Relaxed structures from a DFT study of interstitial Mn in HfO2 (P21/c)

They can include metastable forms and reference structures, such as a clean host or a free molecule. Learned potentials proposed many of the starting structures, and made any amorphous part.

A periodic cell (Hf24MnO48, charge +3, atomic moments summing to 3.8 μB), relaxed in r2SCAN:
73
Lattice="5.9776 -5.1817 -5.2301 5.9776 5.1817 -5.2301 3.3847 0 10.4407" pbc="T T T"
O 8.471 0.904 -7.01
Hf 10.132 -0.223 -6.701
Hf 7.247 -2.708 -6.339
Hf 7.28 2.382 -6.329
O 9.003 -1.744 -6.003
O 10.859 1.245 -5.307
O 6.253 -1.24 -5.158
O 11.349 -1.283 -5.106
O 6.245 3.964 -5.085
O 8.049 -3.531 -4.403
O 8.11 1.779 -4.438
Hf 9.843 -2.333 -4.105
Hf 9.881 2.715 -4.13
Hf 6.986 0.235 -3.773
Hf 12.038 0.193 -3.688
Hf 6.607 -4.978 -3.532
O 8.659 -0.853 -3.453
O 5.374 1.33 -2.775
O 5.211 -3.811 -2.658
O 10.451 1.312 -2.714
O 5.944 -1.4 -2.603
O 10.941 -1.342 -2.495
O 5.755 3.841 -2.46
O 7.589 -4.369 -1.801
Hf 4.549 -0.248 -1.753
O 7.609 0.825 -1.815
O 12.758 0.866 -1.81
O 2.556 0.829 -1.671
Hf 9.36 -0.222 -1.512
Hf 14.456 -0.213 -1.535
Hf 6.502 -2.825 -1.05
Hf 6.498 2.379 -1.082
O 8.198 3.437 -0.881
O 8.216 -1.764 -0.83
O 3.079 -1.564 -0.771
O 4.794 1.169 -0.122
O 9.989 1.258 -0.124
Mn 2.716 0.097 0.046
O 5.428 -1.288 0.055
O 10.501 -1.254 0.111
O 7.214 -3.466 0.816
O 7.156 1.743 0.787
O 12.297 1.739 0.786
Hf 8.932 -2.371 1.078
Hf 8.916 2.795 1.065
Hf 6.041 0.199 1.528
Hf 11.13 0.23 1.502
O 2.622 -0.783 1.685
O 7.749 -0.857 1.781
O 12.859 -0.844 1.811
O 7.775 4.313 1.798
O 9.625 -3.835 2.515
O 4.433 1.333 2.495
O 9.555 1.357 2.48
O 4.897 -1.34 2.692
O 10.049 -1.304 2.699
O 10.081 3.862 2.729
O 6.744 0.866 3.411
Hf 3.39 -0.181 3.712
Hf 8.467 -0.184 3.672
Hf 5.59 -2.812 4.131
Hf 5.588 2.378 4.146
O 7.308 -1.715 4.389
O 7.324 3.444 4.419
O 9.12 -3.907 5.142
O 4.022 1.241 5.117
O 9.163 1.281 5.083
O 4.508 -1.248 5.334
O 6.319 1.713 6.075
Hf 8.036 -2.382 6.241
Hf 8.008 2.804 6.29
Hf 5.14 0.18 6.742
O 6.915 -0.858 7.023

A periodic cell (Hf24MnO48, charge +1, atomic moments summing to 1.9 μB), relaxed in r2SCAN:
73
Lattice="5.9776 -5.1817 -5.2301 5.9776 5.1817 -5.2301 3.3847 0 10.4407" pbc="T T T"
O 8.456 0.864 -7.023
Hf 10.159 -0.214 -6.725
Hf 7.271 -2.784 -6.304
Hf 7.268 2.347 -6.326
O 9.013 -1.735 -6.024
O 10.849 1.261 -5.325
O 6.237 -1.261 -5.145
O 11.351 -1.241 -5.115
O 6.183 3.897 -5.097
O 8.061 -3.482 -4.401
O 8.075 1.737 -4.444
Hf 9.819 2.784 -4.164
Hf 9.82 -2.347 -4.141
Hf 6.931 0.214 -3.748
Hf 12.011 0.218 -3.701
Hf 6.699 -4.984 -3.604
O 8.636 -0.858 -3.448
O 5.357 1.334 -2.768
O 5.224 -3.813 -2.679
O 10.435 1.337 -2.732
O 5.886 -1.371 -2.564
O 10.925 -1.34 -2.508
O 5.752 3.844 -2.473
O 7.593 -4.34 -1.802
O 7.619 0.846 -1.819
O 2.585 0.874 -1.76
O 12.737 0.865 -1.808
Hf 4.409 -0.2 -1.641
Hf 9.348 -0.219 -1.531
Hf 14.444 -0.22 -1.531
Hf 6.465 -2.809 -1.08
Hf 6.484 2.385 -1.095
O 3.045 -1.688 -0.826
O 8.199 -1.748 -0.829
O 8.194 3.457 -0.841
O 4.916 1.283 -0.141
O 9.983 1.256 -0.132
Mn 2.577 0.007 0.004
O 5.43 -1.273 0.064
O 10.488 -1.257 0.104
O 7.201 -3.459 0.81
O 7.198 1.739 0.796
O 12.276 1.741 0.795
Hf 8.921 -2.377 1.076
Hf 8.917 2.808 1.073
Hf 6.027 0.216 1.503
Hf 11.124 0.217 1.502
O 2.549 -0.874 1.755
O 7.737 -0.866 1.777
O 12.848 -0.852 1.793
O 7.755 4.318 1.799
O 9.592 -3.861 2.513
O 4.427 1.33 2.476
O 9.547 1.338 2.477
O 4.904 -1.323 2.688
O 10.038 -1.34 2.704
O 10.066 3.849 2.727
O 6.74 0.862 3.4
Hf 3.364 -0.193 3.691
Hf 8.462 -0.22 3.671
Hf 5.575 -2.807 4.126
Hf 5.577 2.37 4.128
O 7.293 -1.722 4.391
O 7.291 3.442 4.405
O 9.067 -3.911 5.134
O 4.005 1.243 5.103
O 9.122 1.24 5.084
O 4.511 -1.246 5.329
O 6.301 1.717 6.041
Hf 8.031 -2.378 6.277
Hf 8.007 2.796 6.297
Hf 5.15 0.19 6.742
O 6.899 -0.85 7.006

A periodic cell (Hf24MnO48, charge +1, atomic moments summing to 3.8 μB), relaxed in r2SCAN:
73
Lattice="5.9776 -5.1817 -5.2301 5.9776 5.1817 -5.2301 3.3847 0 10.4407" pbc="T T T"
O 8.449 0.837 -7.025
Hf 10.157 -0.223 -6.725
Hf 7.264 -2.746 -6.326
Hf 7.297 2.359 -6.338
O 9.014 -1.742 -6.028
O 10.85 1.246 -5.322
O 11.341 -1.255 -5.112
O 6.238 -1.247 -5.149
O 6.228 3.924 -5.104
O 8.011 -3.418 -4.363
O 8.073 1.741 -4.441
Hf 9.791 -2.358 -4.13
Hf 9.824 2.744 -4.144
Hf 6.93 0.221 -3.746
Hf 12.011 0.202 -3.699
Hf 6.711 -4.977 -3.565
O 8.64 -0.835 -3.445
O 5.351 1.339 -2.77
O 5.22 -3.812 -2.675
O 10.434 1.324 -2.727
O 5.892 -1.374 -2.567
O 10.919 -1.344 -2.503
O 5.757 3.84 -2.47
O 7.592 -4.342 -1.777
O 2.546 0.894 -1.817
O 7.615 0.854 -1.813
O 12.736 0.856 -1.806
Hf 4.402 -0.209 -1.68
Hf 9.342 -0.217 -1.527
Hf 14.451 -0.215 -1.538
Hf 6.454 -2.807 -1.07
Hf 6.469 2.379 -1.08
O 3.093 -1.756 -0.87
O 8.182 -1.742 -0.828
O 8.175 3.455 -0.819
O 4.875 1.255 -0.134
O 9.988 1.257 -0.13
Mn 2.582 0.011 0.003
O 5.387 -1.262 0.078
O 10.483 -1.258 0.101
O 7.184 -3.451 0.818
O 7.184 1.734 0.803
O 12.292 1.738 0.797
Hf 8.908 -2.374 1.073
Hf 8.915 2.805 1.073
Hf 6.021 0.212 1.51
Hf 11.129 0.216 1.498
O 2.588 -0.898 1.809
O 7.736 -0.857 1.776
O 12.855 -0.857 1.786
O 7.754 4.317 1.797
O 9.572 -3.842 2.499
O 4.425 1.322 2.483
O 9.553 1.342 2.474
O 4.924 -1.341 2.702
O 10.038 -1.326 2.698
O 10.068 3.858 2.719
O 6.74 0.863 3.404
Hf 3.371 -0.216 3.7
Hf 8.461 -0.203 3.67
Hf 5.586 -2.809 4.129
Hf 5.578 2.373 4.129
O 7.311 -1.732 4.383
O 7.307 3.447 4.399
O 9.109 -3.922 5.121
O 4.007 1.249 5.108
O 9.131 1.254 5.082
O 4.508 -1.252 5.324
O 6.318 1.723 6.02
Hf 8.042 -2.378 6.269
Hf 8.024 2.802 6.282
Hf 5.145 0.213 6.732
O 6.902 -0.845 6.978

A periodic cell (Hf24MnO48, charge -1, atomic moments summing to 2 μB), relaxed in r2SCAN:
73
Lattice="5.9776 -5.1817 -5.2301 5.9776 5.1817 -5.2301 3.3847 0 10.4407" pbc="T T T"
O 8.432 0.795 -7.034
Hf 10.194 -0.206 -6.765
Hf 7.291 -2.791 -6.327
Hf 7.314 2.354 -6.325
O 9.036 -1.741 -6.053
O 10.873 1.241 -5.365
O 6.223 -1.236 -5.164
O 11.363 -1.226 -5.138
O 6.191 3.914 -5.128
O 8.036 1.753 -4.453
O 7.93 -3.294 -4.304
Hf 9.769 -2.258 -4.144
Hf 6.876 0.249 -3.737
Hf 11.993 0.245 -3.725
O 8.624 -0.751 -3.459
O 5.239 -3.84 -2.727
O 5.305 1.333 -2.746
O 10.45 1.364 -2.746
O 5.843 -1.362 -2.587
O 10.919 -1.31 -2.511
O 5.751 3.832 -2.497
O 7.597 -4.393 -1.809
O 2.5 0.858 -1.773
O 7.605 0.867 -1.817
O 12.745 0.875 -1.827
Hf 4.261 -0.261 -1.561
Hf 9.337 -0.189 -1.554
Hf 14.446 -0.228 -1.548
Hf 6.47 -2.82 -1.149
Hf 6.427 2.362 -1.084
O 3.112 -1.875 -0.954
O 8.238 -1.776 -0.889
O 8.152 3.432 -0.807
O 4.838 1.283 -0.128
O 9.977 1.251 -0.133
O 5.591 -1.348 0.001
O 10.486 -1.258 0.097
O 7.225 -3.491 0.764
Mn 3.324 0.358 0.765
O 7.156 1.71 0.79
O 12.292 1.72 0.793
Hf 3.86 -2.306 0.979
Hf 8.906 -2.38 1.052
Hf 8.873 2.786 1.08
Hf 0.803 0.202 1.55
Hf 5.936 0.157 1.493
Hf 11.126 0.206 1.502
O 2.485 -0.997 1.835
O 7.725 -0.906 1.781
O 12.844 -0.866 1.765
O 7.726 4.304 1.796
O 9.557 -3.854 2.477
O 9.539 1.322 2.47
O 4.386 1.371 2.487
O 10.042 -1.351 2.696
O 10.039 3.84 2.719
O 4.933 -1.331 2.766
O 6.724 0.859 3.395
Hf 3.345 -0.251 3.728
Hf 8.449 -0.221 3.656
Hf 5.573 -2.817 4.126
Hf 5.568 2.369 4.118
O 7.291 -1.728 4.395
O 7.282 3.447 4.391
O 9.103 -3.926 5.073
O 4.014 1.224 5.099
O 9.089 1.253 5.079
O 4.476 -1.276 5.353
O 6.298 1.725 6.024
Hf 8.05 -2.365 6.277
Hf 8.026 2.794 6.29
Hf 5.144 0.2 6.752
O 6.862 -0.868 6.98

A periodic cell (Hf24MnO48, charge -3), relaxed in r2SCAN:
73
Lattice="5.9776 -5.1817 -5.2301 5.9776 5.1817 -5.2301 3.3847 0 10.4407" pbc="T T T"
O 8.536 0.979 -7.218
Hf 10.087 -0.245 -6.686
Hf 7.309 -2.864 -6.336
O 9.135 -2.006 -6.288
Hf 7.342 2.326 -6.274
O 10.773 1.285 -5.308
O 11.582 -1.357 -5.223
O 6.179 -1.337 -5.153
O 6.228 3.929 -5.139
O 8.025 -3.452 -4.472
Hf 9.824 -2.256 -4.292
O 7.962 1.949 -4.272
Mn 9.309 0.381 -4.22
Hf 11.904 0.122 -3.725
Hf 6.916 0.167 -3.747
O 8.437 -1.128 -3.3
O 5.311 -3.857 -2.725
O 5.247 1.329 -2.733
O 10.402 1.407 -2.717
O 5.811 3.837 -2.562
O 5.754 -1.371 -2.496
O 11.014 -1.383 -2.454
O 7.611 -4.321 -1.805
O 2.446 0.733 -1.797
O 7.57 0.777 -1.772
O 12.734 0.842 -1.841
Hf 14.438 -0.267 -1.567
Hf 9.326 -0.247 -1.636
Hf 4.254 -0.215 -1.548
Hf 6.457 2.357 -1.166
Hf 6.426 -2.83 -1.068
O 8.247 3.396 -0.891
O 8.143 -1.769 -0.782
O 3.084 -1.736 -0.806
O 4.903 1.229 -0.133
O 10 1.229 -0.124
O 10.472 -1.31 0.101
O 5.409 -1.229 0.102
O 12.314 1.693 0.721
O 7.161 -3.495 0.796
O 7.224 1.693 0.774
Hf 8.87 -2.39 1.06
Hf 3.812 -2.252 1.104
Hf 8.919 2.769 1.054
Hf 0.877 0.235 1.516
Hf 11.12 0.198 1.465
Hf 6.019 0.256 1.512
O 12.818 -0.89 1.746
O 7.724 -0.89 1.806
O 2.647 -0.745 1.784
O 7.752 4.253 1.784
O 9.549 -3.877 2.473
O 9.542 1.287 2.472
O 4.473 1.353 2.489
O 10.055 -1.351 2.708
O 4.951 -1.289 2.728
O 10.055 3.781 2.717
O 6.783 0.867 3.407
Hf 3.36 -0.193 3.681
Hf 8.493 -0.239 3.686
Hf 5.586 -2.831 4.111
Hf 5.571 2.348 4.137
O 7.28 -1.728 4.385
O 7.305 3.427 4.413
O 9.083 -3.967 5.081
O 3.999 1.227 5.107
O 9.105 1.247 5.076
O 4.517 -1.275 5.334
O 6.317 1.686 6.044
Hf 8.043 -2.403 6.296
Hf 8.051 2.807 6.317
Hf 5.149 0.179 6.743
O 6.863 -0.9 6.997

A periodic cell (Hf24MnO48, charge +5, atomic moments summing to 2.1 μB), relaxed in r2SCAN:
73
Lattice="5.9776 -5.1817 -5.2301 5.9776 5.1817 -5.2301 3.3847 0 10.4407" pbc="T T T"
O 8.47 0.916 -7.015
Hf 10.121 -0.227 -6.7
Hf 7.291 2.4 -6.328
O 8.996 -1.747 -5.993
O 10.871 1.22 -5.296
O 6.244 -1.225 -5.171
O 11.339 -1.344 -5.118
O 6.304 4.01 -5.114
O 8.036 -3.549 -4.41
O 8.121 1.799 -4.439
Hf 9.824 -2.32 -4.077
Hf 9.896 2.712 -4.132
Hf 6.997 0.249 -3.777
Hf 12.021 0.171 -3.692
Hf 6.605 -4.964 -3.537
O 8.655 -0.851 -3.449
O 5.208 -3.809 -2.658
O 5.364 1.333 -2.723
O 10.46 1.319 -2.705
O 5.958 -1.41 -2.625
O 10.946 -1.321 -2.495
O 5.759 3.856 -2.483
O 7.595 -4.374 -1.798
Hf 4.545 -0.291 -1.799
O 7.625 0.838 -1.83
O 12.781 0.889 -1.824
O 2.51 0.811 -1.659
Hf 9.362 -0.215 -1.506
Hf 14.498 -0.196 -1.545
Hf 6.569 2.439 -1.135
Hf 6.506 -2.823 -1.046
O 8.227 3.437 -0.91
O 8.224 -1.764 -0.82
O 3.097 -1.519 -0.754
O 9.97 1.258 -0.11
Mn 2.797 0.152 0.047
O 4.46 0.967 0.002
O 5.477 -1.318 0.053
O 10.513 -1.254 0.106
O 7.052 1.715 0.736
O 7.244 -3.501 0.821
O 12.301 1.723 0.762
Hf 8.951 -2.372 1.08
Hf 8.915 2.779 1.072
Hf 11.127 0.227 1.505
Hf 6.025 0.151 1.569
O 2.664 -0.738 1.656
O 7.741 -0.876 1.802
O 12.854 -0.851 1.806
O 7.756 4.284 1.796
O 9.625 -3.836 2.509
O 4.45 1.362 2.543
O 9.536 1.354 2.486
O 4.893 -1.333 2.698
O 10.052 -1.299 2.69
O 10.078 3.854 2.706
O 6.766 0.878 3.421
Hf 8.496 -0.17 3.682
Hf 3.409 -0.142 3.708
Hf 5.56 -2.807 4.134
Hf 10.629 -2.695 4.092
Hf 5.589 2.399 4.155
O 7.284 -1.699 4.375
O 7.34 3.472 4.421
O 9.11 -3.886 5.134
O 4.043 1.246 5.132
O 9.172 1.311 5.099
O 4.489 -1.255 5.337
O 6.34 1.713 6.081
Hf 8.046 -2.402 6.221
Hf 8.02 2.802 6.295
Hf 5.133 0.177 6.736
O 6.906 -0.878 7.007

A periodic cell (Hf24MnO48, charge +5, atomic moments summing to 3.7 μB), relaxed in r2SCAN:
73
Lattice="5.9776 -5.1817 -5.2301 5.9776 5.1817 -5.2301 3.3847 0 10.4407" pbc="T T T"
O 8.471 0.913 -7.012
Hf 10.123 -0.225 -6.704
Hf 7.289 2.397 -6.326
O 9.002 -1.755 -6.001
O 10.872 1.221 -5.3
O 6.246 -1.226 -5.169
O 11.34 -1.344 -5.122
O 6.302 4.008 -5.11
O 8.036 -3.546 -4.409
O 8.118 1.8 -4.434
Hf 9.824 -2.317 -4.079
Hf 9.897 2.706 -4.131
Hf 6.995 0.247 -3.773
Hf 12.02 0.17 -3.694
Hf 6.599 -4.96 -3.536
O 8.653 -0.85 -3.449
O 5.207 -3.807 -2.657
O 5.363 1.335 -2.72
O 10.46 1.315 -2.704
O 5.96 -1.412 -2.625
O 10.945 -1.325 -2.494
O 5.761 3.855 -2.484
O 7.596 -4.373 -1.8
Hf 4.548 -0.294 -1.807
O 7.623 0.837 -1.824
O 12.776 0.882 -1.822
O 2.513 0.802 -1.653
Hf 9.362 -0.216 -1.506
Hf 14.494 -0.197 -1.547
Hf 6.573 2.444 -1.136
Hf 6.504 -2.824 -1.049
O 8.229 3.438 -0.911
O 8.221 -1.763 -0.819
O 3.096 -1.519 -0.753
O 9.971 1.259 -0.11
Mn 2.8 0.152 0.049
O 4.459 0.973 -0.002
O 5.467 -1.313 0.051
O 10.513 -1.251 0.107
O 7.053 1.719 0.739
O 7.238 -3.494 0.827
O 12.302 1.726 0.765
Hf 8.95 -2.373 1.079
Hf 8.919 2.779 1.071
Hf 11.127 0.228 1.505
O 2.664 -0.735 1.648
Hf 6.028 0.152 1.57
O 7.742 -0.873 1.802
O 12.856 -0.848 1.803
O 7.758 4.287 1.793
O 9.628 -3.839 2.51
O 4.45 1.359 2.539
O 9.538 1.356 2.487
O 4.892 -1.331 2.697
O 10.049 -1.298 2.689
O 10.079 3.851 2.705
O 6.762 0.873 3.425
Hf 8.496 -0.169 3.684
Hf 3.41 -0.139 3.716
Hf 5.564 -2.809 4.134
Hf 10.627 -2.689 4.09
Hf 5.588 2.4 4.157
O 7.29 -1.704 4.371
O 7.342 3.465 4.419
O 9.116 -3.887 5.134
O 4.04 1.249 5.133
O 9.17 1.309 5.102
O 4.491 -1.255 5.337
O 6.337 1.717 6.086
Hf 8.048 -2.401 6.226
Hf 8.02 2.801 6.296
Hf 5.132 0.175 6.731
O 6.908 -0.875 7.002

A periodic cell (Hf24MnO48, charge -2, atomic moments summing to 1 μB), relaxed in r2SCAN:
73
Lattice="5.9776 -5.1817 -5.2301 5.9776 5.1817 -5.2301 3.3847 0 10.4407" pbc="T T T"
O 8.422 0.77 -7.035
Hf 10.202 -0.202 -6.772
Hf 7.296 -2.797 -6.331
Hf 7.304 2.339 -6.337
O 9.043 -1.738 -6.064
O 10.871 1.247 -5.369
O 6.226 -1.239 -5.154
O 11.367 -1.22 -5.139
O 6.199 3.9 -5.148
O 8.025 1.739 -4.469
O 7.948 -3.3 -4.343
Hf 9.778 -2.26 -4.144
Hf 6.862 0.25 -3.723
Hf 11.985 0.258 -3.725
O 8.606 -0.764 -3.453
O 10.44 1.363 -2.751
O 5.237 -3.839 -2.732
O 5.295 1.336 -2.728
O 5.816 -1.345 -2.572
O 10.921 -1.286 -2.507
O 5.744 3.829 -2.499
O 7.584 -4.375 -1.814
O 2.476 0.86 -1.805
O 7.604 0.871 -1.817
O 12.747 0.877 -1.827
Hf 9.336 -0.184 -1.559
Hf 14.449 -0.227 -1.553
Hf 4.201 -0.256 -1.492
Hf 6.458 -2.813 -1.154
Hf 6.433 2.37 -1.074
O 3.121 -1.935 -1.011
O 8.237 -1.772 -0.894
O 8.146 3.436 -0.797
O 9.976 1.247 -0.133
O 4.818 1.292 -0.104
O 5.592 -1.336 -0.001
O 10.487 -1.255 0.094
O 7.216 -3.481 0.764
O 7.162 1.708 0.791
O 12.293 1.715 0.805
Hf 8.909 -2.393 1.04
Hf 3.84 -2.264 0.953
Mn 3.361 0.395 0.959
Hf 8.871 2.808 1.056
Hf 0.84 0.19 1.528
Hf 5.942 0.15 1.51
Hf 11.121 0.205 1.5
O 7.741 -0.913 1.784
O 12.843 -0.867 1.757
O 7.716 4.307 1.799
O 2.439 -1.065 1.88
O 9.544 -3.857 2.469
O 9.54 1.323 2.468
O 4.435 1.416 2.509
O 10.049 -1.358 2.693
O 10.036 3.84 2.704
O 5.004 -1.367 2.761
O 6.744 0.858 3.41
Hf 3.359 -0.234 3.611
Hf 8.451 -0.232 3.656
Hf 5.568 -2.818 4.128
Hf 5.57 2.368 4.123
O 7.304 -1.739 4.401
O 7.283 3.453 4.394
O 9.108 -3.93 5.066
O 4.016 1.238 5.105
O 9.078 1.244 5.083
O 4.499 -1.284 5.336
O 6.304 1.729 6.024
Hf 8.043 -2.357 6.292
Hf 8.033 2.794 6.293
Hf 5.135 0.197 6.725
O 6.857 -0.859 6.981

A periodic cell (Hf24MnO48, atomic moments summing to 1 μB), relaxed in r2SCAN:
73
Lattice="5.9776 -5.1817 -5.2301 5.9776 5.1817 -5.2301 3.3847 0 10.4407" pbc="T T T"
O 8.463 0.885 -7.019
Hf 10.179 -0.209 -6.741
Hf 7.284 -2.811 -6.287
Hf 7.286 2.385 -6.299
O 9.024 -1.731 -6.029
O 10.848 1.262 -5.335
O 6.23 -1.254 -5.153
O 11.359 -1.237 -5.124
O 6.089 3.851 -5.099
O 8.069 1.766 -4.432
O 8.004 -3.362 -4.332
Hf 9.8 -2.346 -4.145
Hf 6.928 0.221 -3.754
Hf 11.999 0.225 -3.709
O 8.654 -0.807 -3.461
O 5.354 1.32 -2.77
O 5.231 -3.834 -2.703
O 10.439 1.352 -2.735
O 5.901 -1.386 -2.583
O 10.919 -1.341 -2.511
O 5.746 3.823 -2.482
O 7.586 -4.369 -1.802
O 7.614 0.843 -1.815
O 2.61 0.897 -1.755
O 12.733 0.867 -1.817
Hf 4.394 -0.231 -1.653
Hf 9.345 -0.216 -1.538
Hf 14.433 -0.232 -1.525
Hf 6.471 -2.83 -1.113
Hf 6.469 2.376 -1.097
O 8.214 -1.765 -0.849
O 3.037 -1.639 -0.792
O 8.19 3.437 -0.835
O 4.909 1.26 -0.129
O 9.98 1.253 -0.131
O 5.484 -1.295 0.05
O 10.483 -1.257 0.107
Mn 2.759 0.171 0.109
O 7.207 -3.472 0.799
O 7.192 1.735 0.8
O 12.278 1.728 0.786
Hf 3.849 -2.352 1.044
Hf 8.92 -2.383 1.073
Hf 8.907 2.801 1.078
Hf 0.772 0.15 1.536
Hf 6.018 0.205 1.499
Hf 11.117 0.219 1.512
O 2.576 -0.862 1.798
O 7.741 -0.87 1.772
O 12.827 -0.863 1.799
O 7.745 4.312 1.8
O 9.589 -3.869 2.511
O 4.424 1.327 2.479
O 9.548 1.34 2.48
O 4.921 -1.316 2.69
O 10.04 -1.348 2.709
O 10.058 3.851 2.733
O 6.744 0.862 3.395
Hf 3.347 -0.202 3.7
Hf 8.468 -0.223 3.672
Hf 5.574 -2.809 4.125
Hf 5.562 2.358 4.121
O 7.289 -1.723 4.388
O 7.246 3.445 4.401
O 9.041 -3.914 5.109
O 3.995 1.238 5.108
O 9.128 1.237 5.081
O 4.506 -1.253 5.34
O 6.291 1.69 6.026
Hf 8.051 -2.398 6.274
Hf 7.984 2.783 6.308
Hf 5.146 0.182 6.757
O 6.883 -0.885 7.007

A periodic cell (Hf24MnO48, atomic moments summing to 2.9 μB), relaxed in r2SCAN:
73
Lattice="5.9776 -5.1817 -5.2301 5.9776 5.1817 -5.2301 3.3847 0 10.4407" pbc="T T T"
O 8.469 0.87 -7.051
Hf 10.189 -0.208 -6.768
Hf 7.301 -2.794 -6.325
Hf 7.308 2.38 -6.321
O 9.025 -1.717 -6.041
O 10.855 1.251 -5.353
O 6.224 -1.241 -5.159
O 11.354 -1.23 -5.132
O 6.176 3.904 -5.116
O 8.062 1.711 -4.461
O 7.961 -3.306 -4.321
Hf 9.807 2.751 -4.179
Hf 9.772 -2.283 -4.142
Hf 6.891 0.223 -3.748
Hf 12.009 0.216 -3.714
O 8.631 -0.781 -3.445
O 5.326 1.329 -2.773
O 5.253 -3.837 -2.721
O 10.443 1.326 -2.733
O 5.855 -1.371 -2.58
O 10.913 -1.334 -2.509
O 5.755 3.833 -2.496
O 7.6 -4.366 -1.806
O 2.539 0.882 -1.793
O 7.604 0.864 -1.816
O 12.744 0.867 -1.827
Hf 4.303 -0.236 -1.666
Hf 9.333 -0.203 -1.537
Hf 14.447 -0.228 -1.539
Hf 6.462 -2.818 -1.12
Hf 6.441 2.374 -1.092
O 8.195 -1.754 -0.854
O 3.046 -1.705 -0.808
O 8.153 3.442 -0.798
O 4.846 1.272 -0.139
O 9.98 1.257 -0.133
O 5.428 -1.285 0.042
O 10.474 -1.258 0.099
Mn 3.214 0.242 0.557
O 7.193 -3.464 0.786
O 7.165 1.724 0.793
O 12.301 1.712 0.772
Hf 8.907 -2.377 1.066
Hf 8.893 2.791 1.079
Hf 0.821 0.19 1.547
Hf 5.993 0.198 1.503
Hf 11.123 0.217 1.501
O 7.729 -0.876 1.773
O 12.832 -0.871 1.779
O 7.739 4.308 1.796
O 2.524 -1.025 1.878
O 9.564 -3.853 2.484
O 4.393 1.335 2.474
O 9.544 1.329 2.47
O 4.923 -1.339 2.715
O 10.04 -1.342 2.7
O 10.047 3.849 2.718
O 6.728 0.859 3.396
Hf 3.349 -0.246 3.728
Hf 8.464 -0.212 3.663
Hf 5.584 -2.816 4.124
Hf 5.564 2.366 4.122
O 7.299 -1.73 4.38
O 7.276 3.448 4.393
O 9.109 -3.926 5.081
O 4.002 1.237 5.103
O 9.115 1.257 5.073
O 4.489 -1.265 5.336
O 6.306 1.709 6.014
Hf 8.061 -2.393 6.258
Hf 8.018 2.8 6.285
Hf 5.137 0.206 6.746
O 6.86 -0.896 6.977

A periodic cell (Hf24MnO48, atomic moments summing to 4.5 μB), relaxed in r2SCAN:
73
Lattice="5.9776 -5.1817 -5.2301 5.9776 5.1817 -5.2301 3.3847 0 10.4407" pbc="T T T"
O 8.432 0.807 -7.009
Hf 10.168 -0.221 -6.723
Hf 7.265 -2.763 -6.312
Hf 7.303 2.354 -6.328
O 9.027 -1.754 -6.041
O 10.854 1.242 -5.311
O 6.233 -1.243 -5.16
O 11.351 -1.247 -5.109
O 6.183 3.9 -5.097
O 8.005 -3.378 -4.352
O 8.06 1.753 -4.427
Hf 9.823 2.76 -4.158
Hf 9.784 -2.354 -4.139
Hf 6.92 0.22 -3.747
Hf 12.009 0.207 -3.696
Hf 6.702 -4.968 -3.582
O 8.657 -0.805 -3.461
O 5.36 1.346 -2.773
O 5.192 -3.81 -2.665
O 10.439 1.334 -2.723
O 5.92 -1.376 -2.579
O 10.919 -1.343 -2.502
O 5.749 3.836 -2.468
O 7.58 -4.349 -1.776
O 7.613 0.847 -1.808
O 2.559 0.887 -1.813
O 12.734 0.854 -1.799
Hf 4.411 -0.216 -1.661
Hf 9.34 -0.215 -1.533
Hf 14.463 -0.219 -1.527
Hf 6.441 -2.803 -1.08
Hf 6.471 2.385 -1.089
O 3.101 -1.799 -0.883
O 8.198 -1.755 -0.839
O 8.183 3.454 -0.816
O 4.924 1.281 -0.144
O 9.985 1.256 -0.131
Mn 2.578 0.003 0.005
O 5.448 -1.275 0.074
O 10.486 -1.256 0.102
O 7.191 -3.455 0.82
O 7.198 1.739 0.807
O 12.276 1.75 0.808
Hf 8.909 -2.375 1.07
Hf 8.918 2.807 1.076
Hf 6.007 0.217 1.497
Hf 11.131 0.214 1.504
O 2.571 -0.892 1.81
O 7.738 -0.854 1.769
O 12.856 -0.851 1.78
O 7.759 4.32 1.803
O 9.574 -3.849 2.502
O 4.411 1.326 2.482
O 9.553 1.341 2.473
O 4.921 -1.334 2.699
O 10.033 -1.336 2.695
O 10.08 3.854 2.721
O 6.734 0.861 3.398
Hf 3.359 -0.21 3.694
Hf 8.462 -0.208 3.666
Hf 5.585 -2.807 4.131
Hf 5.575 2.372 4.125
O 7.303 -1.728 4.381
O 7.294 3.443 4.395
O 9.05 -3.91 5.124
O 4.005 1.248 5.106
O 9.121 1.246 5.08
O 4.511 -1.249 5.327
O 6.311 1.724 6.018
Hf 8.055 -2.381 6.279
Hf 8.022 2.795 6.29
Hf 5.157 0.207 6.739
O 6.913 -0.838 6.978
